Relaxed structures: MoCr2Ge

Biaxial strain was applied to MoCr2Ge in the (010) plane. Positive strain is tensile. Indices refer to the conventional cell of the ordered crystal (Ama2). On the cubic axes of the simpler crystal in which Cr and Mo aren't told apart, (010) is of the type {110}. The atoms and the rest of the lattice relaxed, so that the only stress is the imposed one.

MoCr2Ge (Ama2), relaxed in PBEsol (VASP):
{"group": "Ama2", "cell": {"a": 4.642, "b": 6.625, "c": 6.64}, "sites": [["Cr", "4a", 0, 0, 0.6309], ["Cr", "4b", 0.25, 0.1275, 0.251], ["Ge", "4b", 0.25, 0.2622, 0.8784], ["Mo", "4b", 0.25, 0.3746, 0.4999]]}

MoCr2Ge (Ama2), -1% biaxial strain in the (010) plane, relaxed in r2SCAN (VASP):
{"group": "Ama2", "cell": {"a": 4.612, "b": 6.712, "c": 6.604}, "sites": [["Cr", "4a", 0, 0, 0.6308], ["Cr", "4b", 0.25, 0.127, 0.2512], ["Ge", "4b", 0.25, 0.2626, 0.8787], ["Mo", "4b", 0.25, 0.3751, 0.4995]]}

MoCr2Ge (Ama2), -1% biaxial strain in the (010) plane, relaxed in PBEsol (VASP):
{"group": "Ama2", "cell": {"a": 4.595, "b": 6.678, "c": 6.573}, "sites": [["Cr", "4a", 0, 0, 0.6303], ["Cr", "4b", 0.25, 0.127, 0.2515], ["Ge", "4b", 0.25, 0.262, 0.8786], ["Mo", "4b", 0.25, 0.3751, 0.4998]]}

MoCr2Ge (Ama2), -2% biaxial strain in the (010) plane, relaxed in r2SCAN (VASP):
{"group": "Ama2", "cell": {"a": 4.565, "b": 6.769, "c": 6.537}, "sites": [["Cr", "4a", 0, 0, 0.6302], ["Cr", "4b", 0.25, 0.1265, 0.2516], ["Ge", "4b", 0.25, 0.2624, 0.8789], ["Mo", "4b", 0.25, 0.3757, 0.4994]]}

MoCr2Ge (Ama2), -2% biaxial strain in the (010) plane, relaxed in PBEsol (VASP):
{"group": "Ama2", "cell": {"a": 4.549, "b": 6.735, "c": 6.507}, "sites": [["Cr", "4a", 0, 0, 0.6297], ["Cr", "4b", 0.25, 0.1264, 0.252], ["Ge", "4b", 0.25, 0.2618, 0.8788], ["Mo", "4b", 0.25, 0.3757, 0.4997]]}

MoCr2Ge (Ama2), -3% biaxial strain in the (010) plane, relaxed in r2SCAN (VASP):
{"group": "Ama2", "cell": {"a": 4.519, "b": 6.832, "c": 6.47}, "sites": [["Cr", "4a", 0, 0, 0.6296], ["Cr", "4b", 0.25, 0.126, 0.252], ["Ge", "4b", 0.25, 0.2623, 0.8792], ["Mo", "4b", 0.25, 0.3764, 0.4993]]}

MoCr2Ge (Ama2), -3% biaxial strain in the (010) plane, relaxed in PBEsol (VASP):
{"group": "Ama2", "cell": {"a": 4.503, "b": 6.798, "c": 6.441}, "sites": [["Cr", "4a", 0, 0, 0.6292], ["Cr", "4b", 0.25, 0.1258, 0.2524], ["Ge", "4b", 0.25, 0.2616, 0.879], ["Mo", "4b", 0.25, 0.3764, 0.4996]]}

MoCr2Ge (Ama2), -3% biaxial strain in the (010) plane, other dimensions held, relaxed in r2SCAN (VASP):
{"group": "Ama2", "cell": {"a": 4.519, "b": 6.658, "c": 6.47}, "sites": [["Cr", "4a", 0, 0, 0.6301], ["Cr", "4b", 0.25, 0.1264, 0.2517], ["Ge", "4b", 0.25, 0.2625, 0.8789], ["Mo", "4b", 0.25, 0.3753, 0.4995]]}

MoCr2Ge (Ama2), -3% biaxial strain in the (010) plane, other dimensions held, relaxed in PBEsol (VASP):
{"group": "Ama2", "cell": {"a": 4.503, "b": 6.625, "c": 6.441}, "sites": [["Cr", "4a", 0, 0, 0.6297], ["Cr", "4b", 0.25, 0.1263, 0.2519], ["Ge", "4b", 0.25, 0.262, 0.8788], ["Mo", "4b", 0.25, 0.3753, 0.4998]]}
